Relaxed structures: MnCu2Ga

The crystal structure of MnCu2Ga was changed from Fm-3m to F-43m, P4/mmm or I4/mmm. The composition was held, and the atoms and the lattice relaxed within each structure's symmetry.

MnCu2Ga (Fm-3m), started as Fm-3m, spin-polarized, relaxed in LDA (GPAW):
{"group": "Fm-3m", "cell": {"a": 5.781}, "sites": [["Cu", "8c", 0.25, 0.25, 0.25], ["Ga", "4b", 0, 0, 0.5], ["Mn", "4a", 0, 0, 0]]}

MnCu2Ga (F-43m), spin-polarized, relaxed in PBEsol (VASP):
{"group": "F-43m", "cell": {"a": 5.835}, "sites": [["Cu", "4a", 0, 0, 0], ["Cu", "4c", 0.25, 0.25, 0.25], ["Ga", "4d", 0.25, 0.25, 0.75], ["Mn", "4b", 0, 0, 0.5]]}

MnCu2Ga (F-43m), spin-polarized, relaxed in LDA (GPAW):
{"group": "F-43m", "cell": {"a": 5.761}, "sites": [["Cu", "4a", 0, 0, 0], ["Cu", "4c", 0.25, 0.25, 0.25], ["Ga", "4d", 0.25, 0.25, 0.75], ["Mn", "4b", 0, 0, 0.5]]}

MnCu2Ga (F-43m), spin-polarized, relaxed in r2SCAN-L (VASP):
{"group": "F-43m", "cell": {"a": 5.918}, "sites": [["Cu", "4a", 0, 0, 0], ["Cu", "4c", 0.25, 0.25, 0.25], ["Ga", "4d", 0.25, 0.25, 0.75], ["Mn", "4b", 0, 0, 0.5]]}

MnCu2Ga (P4/mmm), spin-polarized, not the ground state, relaxed in LDA (GPAW) (doubtful: it relaxed to a cell whose proportions differ from the given one's by over 8%):
{"group": "P4/mmm", "cell": {"a": 3.529, "c": 3.77}, "sites": [["Cu", "2e", 0, 0.5, 0.5], ["Ga", "1c", 0.5, 0.5, 0], ["Mn", "1a", 0, 0, 0]]}

MnCu2Ga (P4/mmm), spin-polarized, not the ground state, relaxed in r2SCAN-L (VASP) (doubtful: it relaxed to a cell whose proportions differ from the given one's by over 8%):
{"group": "P4/mmm", "cell": {"a": 3.659, "c": 3.854}, "sites": [["Cu", "2e", 0, 0.5, 0.5], ["Ga", "1c", 0.5, 0.5, 0], ["Mn", "1a", 0, 0, 0]]}
